Relaxed structures: Ba2N

Films of Ba2N with (11-20) faces were cut to different thicknesses. Each has the bulk's composition, and bare surfaces. The in-plane lattice was held at the bulk's, and all atoms relaxed.

The (11-20) surface of Ba2N (R-3m), 4.0 Å film, relaxed in PBE:
6
Lattice="7.9373 0 0 -2.0413 6.6663 0 0 0 15.0126" pbc="T T F"
Ba 0.804 2.056 6.338
Ba 5.092 4.61 6.338
N 0 0 7.512
N -1.021 3.333 7.501
Ba 6.112 1.277 8.675
Ba -0.216 5.389 8.675

The (11-20) surface of Ba2N (R-3m), 6.0 Å film, relaxed in PBE:
9
Lattice="7.9373 0 0 -2.0413 6.6663 0 0 0 17.0253" pbc="T T F"
Ba 0.782 1.819 6.394
Ba 5.114 4.847 6.394
N -1.021 3.333 6.894
N 0 0 8.513
Ba 5.759 1.663 8.513
Ba 0.137 5.003 8.513
N -1.021 3.333 10.131
Ba 0.782 1.819 10.632
Ba 5.114 4.847 10.632

The (11-20) surface of Ba2N (R-3m), 8.1 Å film, relaxed in PBE:
12
Lattice="7.9373 0 0 -2.0413 6.6663 0 0 0 19.0379" pbc="T T F"
Ba 0.728 1.949 6.273
Ba 5.168 4.717 6.273
N -1.021 3.333 7.415
N 0 0 7.755
Ba 5.903 1.369 8.604
Ba -0.007 5.298 8.604
Ba 1.014 1.965 10.434
Ba 4.882 4.702 10.434
N -1.021 3.333 11.283
N 0 0 11.623
Ba 6.189 1.384 12.765
Ba -0.293 5.282 12.765

The (11-20) surface of Ba2N (R-3m), 10.1 Å film, relaxed in PBE:
15
Lattice="7.9373 0 0 -2.0413 6.6663 0 0 0 21.0505" pbc="T T F"
Ba 0.783 1.793 6.346
Ba 5.113 4.874 6.346
N -1.021 3.333 7.022
N 0 0 8.271
Ba 5.769 1.672 8.503
Ba 0.127 4.994 8.503
Ba 0.965 1.678 10.525
N -1.021 3.333 10.525
Ba 4.931 4.989 10.525
Ba 5.769 1.672 12.548
Ba 0.127 4.994 12.548
N 0 0 12.78
N -1.021 3.333 14.029
Ba 0.783 1.793 14.705
Ba 5.113 4.874 14.705
